CsTlTcFCl5 (P4mm)

CsTlTcFCl5 was modelled from K2TcFCl5 (I4mm) by replacing K by Cs, then replacing 50% of the Cs by Tl in an ordered pattern, then rearranging the Tl and Cs atoms into a pattern of space group P4mm.

We optimised the atoms and lattice with plane-wave r2SCAN in our DFT code, keeping the symmetry. We then ran the hybrid HSE06 (our DFT code) on the result. For comparison we relaxed it with PBEsol (our DFT code).

Computing times, on virtual CPUs of a shared AMD EPYC server
Method | k-points | One run
r2SCAN (our DFT code) | 5×4×3 | 3.4 min on 1 CPU
r2SCAN (VASP) | 5×4×3 | not given
PBEsol (our DFT code) | 5×4×3 | 2.8 min on 1 CPU
SCAN+rVV10 (VASP) | 5×4×3 | not given
r2SCAN+SOC (our DFT code) | 5×4×3 | 2.7 min on 4 CPUs
HSE06 (our DFT code) | 5×4×3 | 3.1 min on 8 CPUs
HISS (our DFT code) | 5×4×3 | 3.2 min on 8 CPUs
One run is the wall time to compute the 18-atom cell from scratch, at fixed geometry with those k-points, plus any analysis of its bands, orbitals and charges, which differs between methods.

HSE06 tends to make a metal's bands too wide and its moments too large, so a GGA is often nearer to measurement. The density of states is a broadened average over interpolated bands, and can be 20% or more from the value at the Fermi level itself. The k-mesh alone can make changes of about 3% in the density of states, so its trend here is hardly resolved. A review of the runs doubts the formation energy, density of states and band gap from HSE06 (our DFT code) and HISS (our DFT code), as the run may have ended in a false, metastable or unconverged electronic or spin state.

Formation energy (eV/atom): r2SCAN gives −1.456, PBEsol gives −1.284
Volume per atom (Å³): r2SCAN gives 27.25, PBEsol gives 25.87
Density of states within 0.4 eV of E_F (states/eV per atom): r2SCAN gives 0.86, HSE06 gives 0.35, PBEsol gives 0.85

It has no band gap in r2SCAN, and the states at the Fermi level are mainly Tc d. It has none in HSE06 or HISS either. The machine-learned potential SevenNet-l3i5 disagrees on the volume per atom, giving 30.02 Å³. PBEsol+DMFT in the program w2dynamics has no result, as its moments came out too far above those with which the cell was relaxed.

At 0 K, PBEsol finds a vibration that is very soft or unstable.

data_CsTlTcFCl5
_symmetry_space_group_name_H-M 'P4mm'
_symmetry_Int_Tables_number 99
_cell_length_a 7.18
_cell_length_b 7.18
_cell_length_c 9.515
_cell_angle_alpha 90
_cell_angle_beta 90
_cell_angle_gamma 90
loop_
_atom_site_label
_atom_site_fract_x
_atom_site_fract_y
_atom_site_fract_z
F1 0 0 0.4293
F2 0.5 0.5 0.9654
Cl1 0 0 0.989
Cl2 0.5 0.5 0.5198
Cl3 0.2333 0.2333 0.23
Cl4 0.2679 0.2679 0.7699
Tl1 0 0.5 0.0011
Cs1 0 0.5 0.4983
Tc1 0 0 0.2274
Tc2 0.5 0.5 0.7668